Monoclinic Zr2Te5S from first principles

This crystal was built from ZrS3 (P21/m) by replacing 83.3% of the S by Te in an ordered pattern.

Method
VASP relaxed the cell in r2SCAN+D3(BJ), with PBE PAW potentials (S, Zr_sv, Te), a 450 eV cutoff, Gaussian smearing of 0.1 eV. That geometry also served for the hybrid HSE06+D3(BJ) (VASP). A copy was also relaxed with rev-vdW-DF2 (VASP).

Computing times, on virtual CPUs of a shared Intel Xeon server
Method | k-points | One run
r2SCAN+D3(BJ) (VASP) | 8×10×4 | not given
r2SCAN+D3(BJ) (GPAW) | 8×10×4 | 6.3 min on 8 CPUs
rev-vdW-DF2 (VASP) | 8×10×4 | not given
LAK (VASP) | 8×10×4 | not given
rMS-RPBEl (VASP) | 8×10×4 | not given
MN12-SX (VASP) | 4×6×3 | not given
HSE06+D3(BJ) (VASP) | 8×10×4 | not given
One run is the wall time to compute the 8-atom cell from scratch, at fixed geometry with those k-points, plus any analysis of its bands, orbitals and charges, which differs between methods. HSE06+D3(BJ) (VASP) takes its exact exchange from every second k-point along each axis.

The formation energy's elemental references include the S8 molecule. HSE06+D3(BJ) tends to make a metal's bands too wide and its moments too large, so a GGA is often nearer to measurement. The density of states is a broadened average over interpolated bands, and can be 20% or more from the value at the Fermi level itself.

Structure
The crystal is monoclinic (Pm). Its primitive cell in extended XYZ format, in Å:
8
Lattice="5.8042 0 -0.0128 0 3.895 0 -1.355 0 10.0088" pbc="T T T"
Te -0.692 2.921 8.339
Te 2.281 2.921 8.39
Te 1.986 0.974 1.474
Te 3.646 2.921 4.395
Te 0.777 0.974 5.52
S 5.394 0.974 1.922
Zr 0.729 2.921 3.285
Zr 3.676 0.974 6.659

Properties
Formation energy (eV/atom): r2SCAN+D3(BJ) gives −0.924, rev-vdW-DF2 gives −0.811
Volume per atom (Å³): r2SCAN+D3(BJ) gives 28.28, rev-vdW-DF2 gives 28.05
Density of states within 0.4 eV of E_F (states/eV per atom): r2SCAN+D3(BJ) gives 0.18, HSE06+D3(BJ) gives 0.13, rev-vdW-DF2 gives 0.26

It has no band gap in r2SCAN+D3(BJ), and the states at the Fermi level are mainly Te p and Zr d. It has none in HSE06+D3(BJ) either.

Stability
Its r2SCAN+D3(BJ) energy of mixing from ZrS3 and ZrTe3 in the P21/m structure is +28 meV/atom.